Relaxed structures: Na4LiF5

A uniaxial stress strained Na4LiF5 along [0001]. Positive strain is tensile. Indices refer to the conventional cell of the ordered crystal (R-3m). On the cubic axes of the simpler crystal in which Li and Na aren't told apart, [0001] is of the type <111>. The atoms and the rest of the lattice relaxed, so that the only stress is the imposed one.

Na4LiF5 (R-3m), -0.5% uniaxial strain along [0001], relaxed in PBEsol (Quantum ESPRESSO):
{"group": "R-3m", "cell": {"a": 3.2, "c": 39.213}, "sites": [["F", "3a", 0, 0, 0], ["F", "6c", 0, 0, 0.1946], ["F", "6c", 0, 0, 0.4027], ["Li", "3b", 0, 0, 0.5], ["Na", "6c", 0, 0, 0.1041], ["Na", "6c", 0, 0, 0.2986]]}

Na4LiF5 (R-3m), +0.5% uniaxial strain along [0001], relaxed in PBEsol (Quantum ESPRESSO):
{"group": "R-3m", "cell": {"a": 3.192, "c": 39.607}, "sites": [["F", "3a", 0, 0, 0], ["F", "6c", 0, 0, 0.1946], ["F", "6c", 0, 0, 0.4027], ["Li", "3b", 0, 0, 0.5], ["Na", "6c", 0, 0, 0.1041], ["Na", "6c", 0, 0, 0.2986]]}

Na4LiF5 (R-3m), +1% uniaxial strain along [0001], relaxed in PBEsol (Quantum ESPRESSO):
{"group": "R-3m", "cell": {"a": 3.188, "c": 39.804}, "sites": [["F", "3a", 0, 0, 0], ["F", "6c", 0, 0, 0.1946], ["F", "6c", 0, 0, 0.4027], ["Li", "3b", 0, 0, 0.5], ["Na", "6c", 0, 0, 0.104], ["Na", "6c", 0, 0, 0.2986]]}

Na4LiF5 (R-3m), +1% uniaxial strain along [0001], other dimensions held, relaxed in PBEsol (Quantum ESPRESSO):
{"group": "R-3m", "cell": {"a": 3.196, "c": 39.804}, "sites": [["F", "3a", 0, 0, 0], ["F", "6c", 0, 0, 0.1946], ["F", "6c", 0, 0, 0.4027], ["Li", "3b", 0, 0, 0.5], ["Na", "6c", 0, 0, 0.104], ["Na", "6c", 0, 0, 0.2986]]}
